Relaxed structures: CrPd3Co2O6

Films of CrPd3Co2O6 with (010) faces were cut to different thicknesses. Each has the bulk's composition, and bare surfaces. Indices refer to the conventional cell of the ordered crystal (C2/m). On the hexagonal axes of the simpler crystal in which Cr and Co aren't told apart, (010) is of the type {11-20}. The in-plane lattice was held at the bulk's, and all atoms relaxed.

The (010) surface of CrPd3Co2O6 (C2/m), 4.3 Å film, spin-polarized, relaxed in PBEsol:
12
Lattice="6.1603 0 0 -1.3063 4.7337 0 0 0 15.9011" pbc="T T F"
O 1.872 0.63 6.56
Co 2.427 2.367 6.591
O 2.982 4.104 6.56
Pd 0 0 6.655
Cr 3.08 0 7.951
O 3.663 1.82 7.951
Pd -0.653 2.367 7.951
O 1.191 2.914 7.951
Pd 0 0 9.246
O 1.872 0.63 9.341
Co 2.427 2.367 9.31
O 2.982 4.104 9.341

The (010) surface of CrPd3Co2O6 (C2/m), 8.5 Å film, spin-polarized, relaxed in PBEsol:
24
Lattice="6.1603 0 0 -1.3063 4.7337 0 0 0 20.1544" pbc="T T F"
O 1.86 0.641 6.528
O 2.994 4.093 6.528
Co 2.427 2.367 6.589
Pd 0 0 6.721
Cr 3.08 0 7.834
O 3.618 1.854 7.995
Pd -0.653 2.367 8.023
O 1.236 2.88 7.995
Pd 0 0 9.41
O 1.927 0.535 9.372
Co 2.427 2.367 9.379
O 2.927 4.199 9.372
Pd -0.653 2.367 10.745
Co 3.08 0 10.775
O 3.58 1.832 10.783
O 1.274 2.902 10.783
Pd 0 0 12.131
O 1.889 0.513 12.159
O 2.965 4.221 12.159
Cr 2.427 2.367 12.321
Pd -0.653 2.367 13.434
Co 3.08 0 13.565
O 3.647 1.726 13.626
O 1.207 3.008 13.626

The (010) surface of CrPd3Co2O6 (C2/m), 12.8 Å film, spin-polarized, relaxed in PBEsol:
36
Lattice="6.1603 0 0 -1.3063 4.7337 0 0 0 24.4076" pbc="T T F"
O 1.859 0.64 6.533
O 2.995 4.094 6.533
Co 2.427 2.367 6.581
Pd 0 0 6.71
Cr 3.08 0 7.837
O 3.62 1.852 7.99
Pd -0.653 2.367 8.027
O 1.234 2.882 7.99
Pd 0 0 9.43
O 1.926 0.533 9.376
Co 2.427 2.367 9.363
O 2.928 4.201 9.376
Co 3.08 0 10.775
O 3.594 1.822 10.761
Pd -0.653 2.367 10.776
O 1.26 2.912 10.761
Pd 0 0 12.204
O 1.926 0.494 12.204
Cr 2.427 2.367 12.204
O 2.928 4.24 12.204
Co 3.08 0 13.633
O 3.594 1.822 13.646
Pd -0.653 2.367 13.632
O 1.26 2.912 13.646
Pd 0 0 14.978
O 1.926 0.533 15.032
Co 2.427 2.367 15.044
O 2.928 4.201 15.032
O 3.62 1.852 16.418
Pd -0.653 2.367 16.381
O 1.234 2.882 16.418
Cr 3.08 0 16.571
Pd 0 0 17.698
Co 2.427 2.367 17.826
O 1.859 0.64 17.875
O 2.995 4.094 17.875
